Relaxed structures: BaTiO3

A uniaxial stress strained BaTiO3 along [001]. Positive strain is tensile. Indices refer to the conventional cell of the ordered crystal (C2221). The atoms and the rest of the lattice relaxed, so that the only stress is the imposed one.

BaTiO3 (C2221), relaxed in PBE (VASP):
{"group": "C222_1", "cell": {"a": 5.852, "b": 10.009, "c": 14.142}, "sites": [["Ba", "4b", 0, 0.0018, 0.75], ["Ba", "8c", 0.0188, 0.3351, 0.596], ["O", "4b", 0, 0.4764, 0.25], ["O", "8c", 0.0004, 0.1637, 0.0803], ["O", "8c", 0.225, 0.2532, 0.2542], ["O", "8c", 0.247, 0.0822, 0.5804], ["O", "8c", 0.2498, 0.0857, 0.9188], ["Ti", "4a", 0.0342, 0, 0.5], ["Ti", "8c", 0.0299, 0.3297, 0.3457]]}

BaTiO3 (C2221), +0.5% uniaxial strain along [001], relaxed in PBE (VASP):
{"group": "C222_1", "cell": {"a": 5.849, "b": 9.998, "c": 14.213}, "sites": [["Ba", "4b", 0, 0.002, 0.75], ["Ba", "8c", 0.019, 0.3352, 0.5957], ["O", "4b", 0, 0.4761, 0.25], ["O", "8c", 0.0007, 0.1636, 0.0804], ["O", "8c", 0.2251, 0.2529, 0.2544], ["O", "8c", 0.2467, 0.0822, 0.5803], ["O", "8c", 0.2499, 0.4141, 0.4186], ["Ti", "4a", 0.0345, 0, 0.5], ["Ti", "8c", 0.0304, 0.3295, 0.3455]]}

BaTiO3 (C2221), +1% uniaxial strain along [001], relaxed in PBE (VASP):
{"group": "C222_1", "cell": {"a": 5.846, "b": 9.988, "c": 14.284}, "sites": [["Ba", "4b", 0, 0.0023, 0.75], ["Ba", "8c", 0.0192, 0.3354, 0.5954], ["O", "4b", 0, 0.4757, 0.25], ["O", "8c", 0.0009, 0.1635, 0.0804], ["O", "8c", 0.2253, 0.2524, 0.2547], ["O", "8c", 0.2465, 0.0822, 0.5801], ["O", "8c", 0.2495, 0.4138, 0.4184], ["Ti", "4a", 0.035, 0, 0.5], ["Ti", "8c", 0.0309, 0.3292, 0.3452]]}

BaTiO3 (C2221), +1.5% uniaxial strain along [001], relaxed in PBE (VASP):
{"group": "C222_1", "cell": {"a": 5.844, "b": 9.978, "c": 14.354}, "sites": [["Ba", "4b", 0, 0.0025, 0.75], ["Ba", "8c", 0.0193, 0.3355, 0.5951], ["O", "4b", 0, 0.4753, 0.25], ["O", "8c", 0.0012, 0.1633, 0.0805], ["O", "8c", 0.2254, 0.252, 0.255], ["O", "8c", 0.2462, 0.0822, 0.58], ["O", "8c", 0.2492, 0.4136, 0.4182], ["Ti", "4a", 0.0354, 0, 0.5], ["Ti", "8c", 0.0313, 0.3289, 0.345]]}

BaTiO3 (C2221), +1.5% uniaxial strain along [001], other dimensions held, relaxed in PBE (VASP):
{"group": "C222_1", "cell": {"a": 5.852, "b": 10.008, "c": 14.354}, "sites": [["Ba", "4b", 0, 0.0026, 0.75], ["Ba", "8c", 0.0198, 0.3357, 0.5951], ["O", "4b", 0, 0.4745, 0.25], ["O", "8c", 0.0013, 0.1632, 0.0805], ["O", "8c", 0.2255, 0.2518, 0.2551], ["O", "8c", 0.246, 0.0822, 0.5799], ["O", "8c", 0.2488, 0.4134, 0.4182], ["Ti", "4a", 0.036, 0, 0.5], ["Ti", "8c", 0.0319, 0.3286, 0.345]]}
